Relaxed structures: SiO2

The amount of N in SiO2 was varied, by putting it in place of one O atom (site 3 of 3) in cells of 36, 24 and 12 atoms. In each cell the atoms and the lattice relaxed.

SiO2 (Ima2), relaxed in PBEsol (Quantum ESPRESSO):
{"group": "Ima2", "cell": {"a": 9.872, "b": 8.576, "c": 5.121}, "sites": [["O", "4a", 0, 0, 0.0636], ["O", "4b", 0.25, 0.0996, 0.0241], ["O", "8c", 0.0582, 0.2124, 0.7086], ["Si", "8c", 0.0921, 0.1503, 0.0003]]}

N substituting for O (site 3 of 3) in SiO2 (Ima2), 4.17% N, spin-polarized, relaxed in PBEsol (Quantum ESPRESSO):
36
Lattice="0 8.5711 0.0208 9.9264 0 0 -4.9632 -4.3041 -7.6854" pbc="T T T"
Si 0.923 -3.041 -7.669
Si 4.04 -3.041 -7.669
Si -4.034 2.996 -7.662
Si -0.929 2.996 -7.662
O 0.509 -2.525 -6.181
O 4.454 -2.525 -6.181
O -0.557 2.461 -6.177
O 5.52 2.461 -6.177
N 2.482 -0.935 -5.477
O -0.054 -0.023 -5.422
O 5.017 -0.023 -5.422
O -2.482 0.902 -5.215
Si 0.862 -1.32 -5.14
Si 4.101 -1.32 -5.14
Si -0.915 1.299 -5.102
Si 5.878 1.299 -5.102
O 0.543 -1.825 -3.627
O 4.42 -1.825 -3.627
O -0.558 1.831 -3.613
O 5.521 1.831 -3.613
O 0.002 4.285 -2.827
O 4.961 4.285 -2.827
O 7.445 3.439 -2.725
O 2.482 5.136 -2.739
Si 0.928 5.573 -2.551
Si 4.035 5.573 -2.551
Si -0.927 3.002 -2.548
Si 5.89 3.002 -2.548
O -0.65 2.454 -1.049
O 5.614 2.454 -1.049
O 0.665 6.109 -1.045
O 4.298 6.109 -1.045
O -0.009 -0.01 -0.358
O 4.972 -0.01 -0.358
O 7.445 0.811 -0.024
O 2.482 7.776 -0.043

N substituting for O (site 3 of 3) in SiO2 (Ima2), 6.25% N, spin-polarized, relaxed in PBEsol (Quantum ESPRESSO):
24
Lattice="-4.9774 4.295 2.5757 4.9774 4.295 2.5757 0 8.5462 -5.0778" pbc="T T T"
O -0.51 10.284 -3.566
N -2.489 11.885 -2.901
Si -4.109 11.512 -2.552
Si -0.868 11.512 -2.552
O 0.631 6.169 -1.03
O -4.427 11.045 -1.027
O -0.55 11.045 -1.027
O 0.51 14.579 -0.99
O -0.017 8.595 -0.213
O 2.489 7.808 -0.058
O -2.489 9.471 -0.094
Si 0.939 7.33 0.061
Si 4.038 7.33 0.061
Si -4.05 9.896 0.058
Si -0.928 9.896 0.058
O 0.632 6.747 1.543
O 4.346 6.747 1.543
O -0.631 10.464 1.546
O 0.046 4.256 2.204
O 0.017 12.89 2.363
O 2.489 5.115 2.536
Si 0.928 5.548 2.59
Si 4.049 5.548 2.59
O -0.046 8.551 4.779

N substituting for O (site 3 of 3) in SiO2 (Ima2), 12.5% N, spin-polarized, relaxed in PBEsol (Quantum ESPRESSO):
12
Lattice="0 0.0334 5.1152 5.0398 -4.2511 2.529 5.0398 4.2511 -2.529" pbc="T T T"
O 5.639 2.462 -1.031
O 7.56 0.872 -0.084
Si 5.996 1.285 0.026
O 4.44 -1.789 1.498
O 5.639 1.797 1.529
Si 4.084 -2.966 2.555
Si 5.946 3.011 2.572
O 4.441 -2.454 4.058
N 2.52 -0.806 4.781
O 5.11 0.013 4.815
O 10.009 0.013 4.815
Si 4.133 -1.24 5.101
